Crystal record: HfTa2WC4 (Pmm2)

This crystal was modelled from HfTa2VC4 (Pmm2; itself made from TaC by substitution) by replacing V by W.

We optimised the atoms and lattice with plane-wave r2SCAN in our DFT code, keeping the symmetry. For comparison we relaxed it with PBEsol (our DFT code) and the machine-learned potential PET-OMAD-S.

Computing times, on virtual CPUs of a shared AMD EPYC server
Method | k-points | One run
r2SCAN (our DFT code) | 12×9×6 | 2.2 min on 1 CPU
PBEsol (our DFT code) | 12×9×6 | 78 s on 1 CPU
r2SCAN-L (VASP) | 12×9×6 | not given
r2SCAN+SOC (our DFT code) | 12×9×6 | 2.9 min on 2 CPUs
HSE06 (our DFT code) | 10×7×5 | 82 s on 4 CPUs
PET-OMAD-S | n/a | under 1 s on 1 CPU
One run is the wall time to compute the 8-atom cell from scratch, at fixed geometry with those k-points, plus any analysis of its bands, orbitals and charges, which differs between methods.

The formation energy's elemental references include diamond-cubic C. The density of states is a broadened average over interpolated bands, and can be 20% or more from the value at the Fermi level itself.

The crystal is orthorhombic (Pmm2). Its primitive cell in POSCAR format:
HfTa2WC4
1.0
3.1616 0 0
0 4.4759 0
0 0 6.3265
C W Hf Ta
4 1 1 2
Direct
0 0.5 0.9998
0.5 0 0.7555
0 0.5 0.4996
0.5 0 0.2442
0.5 0.5 0.755
0 0 0.5028
0 0 0.9973
0.5 0.5 0.2458

Property | r2SCAN | PBEsol | PET-OMAD-S
Formation energy (eV/atom) | −0.614 | −0.567 | −0.568
Volume per atom (Å³) | 11.19 | 11.01 | 11.03
Bulk modulus (GPa) | n/a | 330 | 296
Density of states at E_F (states/eV per atom) | 0.29 | 0.30 | n/a
Shear modulus (GPa) | n/a | 219 | 142
Debye temperature from elasticity (K) | n/a | 574 | 466
Highest phonon at Γ (cm⁻¹) | n/a | 707 | 694

It has no band gap in r2SCAN, and the states at the Fermi level are mainly Ta d, C p and W d. It has none in HSE06 either.

At 0 K, PBEsol finds no imaginary vibration at the zone centre, though PET-OMAD-S finds it unstable, with imaginary vibration in a supercell of 32 atoms (down to 103i cm⁻¹).